Computed properties of K2LaLuTe4 (C2/m)

This crystal was modelled from K2LaYTe4 (C2/m; itself made from KLaTe2 by substitution) by replacing Y by Lu.

Method
The geometry is from PBEsol (VASP, 450 eV cutoff) under symmetry constraints. Single-point runs followed with the hybrid HSE06@PBE (GPAW). Values from the machine-learned potential MACE-MPA-0+D3(BJ) follow a separate relaxation.

Computing times, on virtual CPUs of a shared server
Method | k-points | One run
PBEsol (VASP) | 5×5×3 | not given
HSE06@PBE (GPAW) | 3×3×2 | 6.8 min on 2 CPUs
MACE-MPA-0+D3(BJ) | n/a | under 1 s on 1 CPU
One run is the wall time to compute the 8-atom cell from scratch, at fixed geometry with those k-points, plus any analysis of its bands, orbitals and charges, which differs between methods.

The HSE06@PBE k-mesh misses a band edge, which was reached by a step of 0.08 eV along the PBEsol bands. Spin-orbit coupling is left out of the properties listed below, though the crystal holds Te.

Structure
The crystal is monoclinic (C2/m). Its primitive cell in fractional coordinates:
a, b, c = 8.498, 8.498, 7.792 Å; α, β, γ = 98.85°, 98.85°, 30.67°
K 0.7452 0.7452 0.2507
K 0.2548 0.2548 0.7493
Lu 0.5 0.5 0.5
Te 0.3917 0.3917 0.1467
Te 0.1037 0.1037 0.3831
Te 0.8963 0.8963 0.6169
Te 0.6083 0.6083 0.8533
La 0 0 0

K has 6 Te at 3.47 to 3.52 Å; La has 6 Te at 3.19 Å; Lu has 6 Te at 3.03 to 3.04 Å.

Stability
At 0 K, PBEsol finds no imaginary vibration at the zone centre.

Properties
Property | PBEsol | HSE06@PBE | MACE-MPA-0+D3(BJ)
Band gap (eV) | 1.29 | 1.99 | n/a
Formation energy (eV/atom) | −1.377 | n/a | −1.410
Volume per atom (Å³) | 35.42 | n/a | 35.31
Bulk modulus (GPa) | 29 | n/a | 27
Harmonic-mean hole mass (m_e) | 0.37 | n/a | n/a
Shear modulus (GPa) | 17 | n/a | 16

In PBEsol the gap is indirect; the valence edge is mainly Te p; the conduction edge is mainly La d and Lu d.